Relaxed structures: HfSn3O8

Biaxial strain was applied to HfSn3O8 in the (100) plane. Positive strain is tensile. Indices refer to the conventional cell of the ordered crystal (Cmmm). On the tetragonal axes of the simpler crystal in which Sn and Hf aren't told apart, (100) is of the type {110}. The atoms and the rest of the lattice relaxed, so that the only stress is the imposed one.

HfSn3O8 (Cmmm), relaxed in PBEsol (VASP):
{"group": "Cmmm", "cell": {"a": 6.759, "b": 6.779, "c": 6.428}, "sites": [["Hf", "2b", 0, 0.5, 0], ["O", "4i", 0, 0.1943, 0], ["O", "4j", 0, 0.195, 0.5], ["O", "8o", 0.1944, 0.5, 0.2492], ["Sn", "2c", 0, 0.5, 0.5], ["Sn", "4k", 0, 0, 0.2501]]}

HfSn3O8 (Cmmm), -0.75% biaxial strain in the (100) plane, relaxed in PBEsol (VASP):
{"group": "Cmmm", "cell": {"a": 6.729, "b": 6.781, "c": 6.38}, "sites": [["Hf", "2b", 0, 0.5, 0], ["O", "4g", 0.1943, 0, 0], ["O", "4h", 0.1953, 0, 0.5], ["O", "8n", 0, 0.3049, 0.2492], ["Sn", "2c", 0, 0.5, 0.5], ["Sn", "4k", 0, 0, 0.2501]]}

HfSn3O8 (Cmmm), -1.5% biaxial strain in the (100) plane, relaxed in PBEsol (VASP):
{"group": "Cmmm", "cell": {"a": 6.678, "b": 6.804, "c": 6.331}, "sites": [["Hf", "2b", 0, 0.5, 0], ["O", "4g", 0.1943, 0, 0], ["O", "4h", 0.1955, 0, 0.5], ["O", "8n", 0, 0.3042, 0.2492], ["Sn", "2c", 0, 0.5, 0.5], ["Sn", "4k", 0, 0, 0.2502]]}

HfSn3O8 (Cmmm), -2.25% biaxial strain in the (100) plane, relaxed in PBEsol (VASP):
{"group": "Cmmm", "cell": {"a": 6.627, "b": 6.827, "c": 6.283}, "sites": [["Hf", "2b", 0, 0.5, 0], ["O", "4g", 0.1943, 0, 0], ["O", "4h", 0.1957, 0, 0.5], ["O", "8n", 0, 0.3036, 0.2491], ["Sn", "2c", 0, 0.5, 0.5], ["Sn", "4k", 0, 0, 0.2502]]}

HfSn3O8 (Cmmm), -2.25% biaxial strain in the (100) plane, other dimensions held, relaxed in PBEsol (VASP):
{"group": "Cmmm", "cell": {"a": 6.627, "b": 6.759, "c": 6.283}, "sites": [["Hf", "2b", 0, 0.5, 0], ["O", "4g", 0.1945, 0, 0], ["O", "4h", 0.196, 0, 0.5], ["O", "8n", 0, 0.3035, 0.2494], ["Sn", "2c", 0, 0.5, 0.5], ["Sn", "4k", 0, 0, 0.2502]]}
